MgCu4S4Se (R3m)

MgCu4S4Se was derived from MgZn4S4Se (R3m; itself made from ZnS by substitution) by replacing Zn by Cu.

Method
VASP relaxed the cell in PBEsol, with PBE PAW potentials (Mg, S, Cu, Se), a 500 eV cutoff, Gaussian smearing of 0.1 eV. A copy was also relaxed with the machine-learned potential PET-OMat-S.

Computing times, on virtual CPUs of a shared server
Method | k-points | One run
PBEsol (VASP) | 9×9×9 | 4.7 min on 2 CPUs
PET-OMat-S | n/a | under 1 s on 1 CPU
One run is the wall time to compute the 10-atom cell from scratch, at fixed geometry with those k-points, plus any analysis of its bands, orbitals and charges, which differs between methods.

The density of states is a broadened average over interpolated bands, and can be 20% or more from the value at the Fermi level itself. The formation energy's elemental references include the S8 molecule.

Structure
The crystal is trigonal, R3m (No. 160, hexagonal axes), with a = 3.704 Å, c = 46.648 Å. Its sites are Mg 3a (0, 0, 0.4668); S 3a (0, 0, 0.3185), 3a (0, 0, 0.5196), 3a (0, 0, 0.7784), 3a (0, 0, 0.0482); Cu 3a (0, 0, 0.2712), 3a (0, 0, 0.8659), 3a (0, 0, 0.7302), 3a (0, 0, 0.0007); Se 3a (0, 0, 0.9173).

Properties
Property | Method and value
Formation energy (eV/atom) | PBEsol gives −0.383, PET-OMat-S gives −0.382
Volume per atom (Å³) | PBEsol gives 18.48, PET-OMat-S gives 19.26
Bulk modulus (GPa) | PET-OMat-S gives 72
Density of states at E_F (states/eV per atom) | PBEsol gives 0.73

It has no band gap in PBEsol, and the states at the Fermi level are mainly Cu d and S p.

Stability
At 0 K, PET-OMat-S finds no imaginary vibration in a supercell of 40 atoms.